Magnetic moments of NaMnTlO3 (Fddd)

The starting structure is that of Na2SnO3 (Fddd), with Sn replaced by Mn, and the Na on one of its sites replaced by Tl.

VASP relaxed the atoms and the lattice in PBE+U, with PBE PAW potentials (O, Na_pv, Mn_pv, Tl_d), a 520 eV cutoff, Gaussian smearing of 0.05 eV, U = 3.9 eV on Mn d and 4×4×4 k-points along the computed cell's own vectors. r2SCAN was run once at that geometry, with no U, from the same starting spins. The spins are collinear and spin–orbit coupling is left out, so no moment has an orbital part. An atom's moment is the part within a sphere round it, so the atoms' moments needn't add up to the cell's. In a test, such moments on V to Ni lay typically 0.2 to 0.4 μB from measured ordered moments. In a test, a search of spin orders like the one below ended with antiparallel spins for three in four known antiferromagnets, and with parallel ones for seven in eight ferromagnets.

Computing times, on virtual CPUs of a shared server
Method | k-points | Work | Runs | Total CPU time
PBE+U (VASP) | 4×4×4 | 1 cell of 24 atoms, relaxed | 7 | 4 h
r2SCAN (VASP) | 4×4×4 | 1 cell of 24 atoms, fixed geometry | 1 | 80 min
A total includes any relaxation, mostly from another method's geometry, and further runs for band edges, spin states, other properties or references, whose cells and meshes can differ.

In a metal, r2SCAN tends to overstate moments. The PBE+U formation energy is against the pure elements, each relaxed by the same method but with no U on Mn. It includes the fitted corrections of Wang et al. (2021) that the Materials Project uses: −0.687 eV for each O and −1.668 eV for each Mn. In a test on known compounds, such values lay typically 0.05 eV per atom from measured enthalpies, and over 0.18 in one case of ten. It doesn't show whether the crystal is stable against other compounds.

Property | Method and value
Net spin moment of the 24-atom cell | PBE+U gives 0.00 μB, r2SCAN gives 0.00 μB
Formation energy | PBE+U gives −1.577 eV/atom
Volume | PBE+U gives 12.94 Å³ per atom

In PBE+U the state given has antiparallel spins that cancel, and no gap or one of under 0.1 eV. Its spins started with sizes of 5 μB on Mn. The crystal was first relaxed from a start with parallel spins, and two other patterns of signs were then tried at that geometry. The lower lay 12 meV per atom of Mn below the first state, so it was relaxed in its turn and is the one given. The first had parallel spins, with a net moment of 19.91 μB for this cell. An order that wasn't tried may lie lower. The relaxation kept the symmetry of the atoms and their starting spins. Any distortions of under 0.02 Å were then averaged out.

The crystal is orthorhombic (Fddd). Its 24-atom cell in JSON:
{"lattice_angstrom": [[3.3542, 4.6924, 0.0], [-3.3542, 4.6924, 0.0], [3.3542, 0.0, 9.8687]], "species": ["O", "O", "O", "O", "O", "O", "O", "O", "O", "O", "O", "O", "Na", "Na", "Na", "Na", "Mn", "Mn", "Mn", "Mn", "Tl", "Tl", "Tl", "Tl"], "fractional": [[0.307, 0.1638, 0.8346], [0.8584, 0.6708, 0.8346], [0.943, 0.0862, 0.6654], [0.3916, 0.5792, 0.6654], [0.4783, 0.0217, 0.5], [0.0217, 0.4783, 0.5], [0.5792, 0.3916, 0.3346], [0.0862, 0.943, 0.3346], [0.6708, 0.8584, 0.1654], [0.1638, 0.307, 0.1654], [0.7717, 0.2283, 0.0], [0.2283, 0.7717, 0.0], [0.5827, 0.4173, 0.8345], [0.6673, 0.8327, 0.6655], [0.8327, 0.6673, 0.3345], [0.4173, 0.5827, 0.1655], [0.083, 0.917, 0.834], [0.167, 0.333, 0.666], [0.333, 0.167, 0.334], [0.917, 0.083, 0.166], [0.5025, 0.9975, 0.9951], [0.7475, 0.2525, 0.5049], [0.2525, 0.7475, 0.4951], [0.9975, 0.5025, 0.0049]]}

Spin moments in μB, in the same order of atoms:
PBE+U: 0.00 0.00 0.00 0.00 0.00 0.00 0.00 0.00 0.00 0.00 0.00 0.00 0.00 0.00 0.00 0.00 4.57 4.57 −4.57 −4.57 0.02 0.02 −0.02 −0.02
r2SCAN: 0.00 0.00 0.00 0.00 0.00 0.00 0.00 0.00 0.00 0.00 0.00 0.00 0.00 0.00 0.00 0.00 4.44 4.44 −4.44 −4.44 0.03 0.03 −0.03 −0.03